Trigonal LiScBi2O6 from first principles

This crystal was derived from NaScBi2O6 (R3) by replacing Na by Li.

How was it computed?
We optimised the atoms and lattice with plane-wave PBEsol in VASP, keeping the symmetry. For comparison we relaxed it with the hybrid HSE06 (VASP) and the machine-learned potential SevenNet-0.

Computing times, on virtual CPUs of a shared AMD EPYC server
Method | k-points | One run
PBEsol (VASP) | 5×5×5 | 2.6 min on 1 CPU
r2SCAN (VASP) | 5×5×5 | 3.9 min on 2 CPUs
revPBE0 (VASP) | 3×3×3 | 6.7 min on 16 CPUs
HSE06 (VASP) | 3×3×3 | 6.4 min on 16 CPUs
SevenNet-0 | n/a | under 1 s on 1 CPU
One run is the wall time to compute the 10-atom cell from scratch, at fixed geometry with those k-points, plus any analysis of its bands, orbitals and charges, which differs between methods. Semilocal runs correct the energies, forces and stresses of HSE06 (VASP) for a coarse k-mesh, and a single run's time leaves them out.

Spin-orbit coupling is left out of the properties listed below, though the crystal holds Bi. The HSE06 k-mesh is coarse, which can put its gap about 0.05 eV off.

Where are the atoms?
The crystal is trigonal (R3). Its primitive cell in POSCAR format:
LiScBi2O6
1.0
2.7592 1.593 5.0803
-2.7592 1.593 5.0803
0 -3.1861 5.0803
O Li Sc Bi
6 1 1 2
Direct
0.596 0.8407 0.1886
0.8407 0.1886 0.596
0.1886 0.596 0.8407
0.3984 0.0784 0.6839
0.0784 0.6839 0.3984
0.6839 0.3984 0.0784
0.0075 0.0075 0.0075
0.4812 0.4812 0.4812
0.7835 0.7835 0.7835
0.2727 0.2727 0.2727

Li has 6 O at 2.10 to 2.60 Å; Sc has 6 O at 2.04 to 2.20 Å; Bi has 6 O at 2.12 to 2.41 Å.

What does the calculation predict?
Property | Method and value
Band gap (eV) | PBEsol gives 0.81, HSE06 gives 2.27
Formation energy (eV/atom) | PBEsol gives −1.856, HSE06 gives −1.803, SevenNet-0 gives −1.813
Volume per atom (Å³) | PBEsol gives 13.40, HSE06 gives 13.91, SevenNet-0 gives 13.95
Bulk modulus (GPa) | PBEsol gives 55, SevenNet-0 gives 58
Harmonic-mean electron mass (m_e) | PBEsol gives 0.560
Harmonic-mean hole mass (m_e) | PBEsol gives 2.02

In PBEsol the gap is nearly direct; the valence edge is mainly O p; the conduction edge is mainly O p and Bi s.

What is known of its stability?
At 0 K, PBEsol finds no imaginary vibration at the zone centre.